Tetragonal NpCuAsO from first principles

This crystal was built from NpCuPO (P4/nmm) by replacing P by As.

PBEsol: plane-wave DFT (VASP), gave the structure
PBEsol+SOC: plane-wave DFT (VASP), at the PBEsol geometry
MACE-MPA-0: machine-learned potential, relaxed for itself

Computing times, on virtual CPUs of a shared Intel Xeon server
Method | k-points | One run
PBEsol (VASP) | 10×10×5 | 3 min on 8 CPUs
PBEsol+SOC (VASP) | 10×10×5 | 5.2 min on 12 CPUs
r2SCAN (VASP) | 10×10×5 | 13 min on 16 CPUs
rMS-RPBEl (VASP) | 10×10×5 | 8 min on 8 CPUs
HSE06 (VASP) | 5×5×3 | 49 min on 16 CPUs
MACE-MPA-0 | n/a | under 1 s on 1 CPU
One run is the wall time to compute the 8-atom cell from scratch, at fixed geometry with those k-points, plus any analysis of its bands, orbitals and charges, which differs between methods.

In compounds of U, Np and Pu the orbital moment opposes the spin and is usually the larger, so a spin moment doesn't compare with a measured moment. Several 5f metals to which DFT gives moments, such as δ-Pu and UAl2, really have no magnetic order. Spin-orbit coupling is strong in a 5f shell, and a method leaves it out unless its name or settings say otherwise. PBEsol: Without a Hubbard U, the 5f levels lie too near the Fermi level, and PBEsol's volumes for magnetic 5f compounds are typically 4 to 5% below the measured ones. PBEsol+SOC: Without a Hubbard U, the 5f levels lie too near the Fermi level. The spins were started parallel, and another order may lie lower.

Formation energy (eV/atom): PBEsol gives −1.411, MACE-MPA-0 gives −1.538
Spin moment per atom (μB): PBEsol gives 0.77, PBEsol+SOC gives 0.68
Volume per atom (Å³): PBEsol gives 14.87, MACE-MPA-0 gives 15.79
Bulk modulus (GPa): MACE-MPA-0 gives 96

It has no band gap in PBEsol, and the states at the Fermi level are mainly Np f.

At 0 K, MACE-MPA-0 finds no imaginary vibration in a supercell of 32 atoms.

The crystal is tetragonal, P4/nmm (No. 129, origin choice 1), with a = 3.798 Å, c = 8.246 Å. Its sites are O 2b (0, 0, 1/2); As 2c (0, 1/2, 0.184); Cu 2a (0, 0, 0); Np 2c (1/2, 0, 0.347).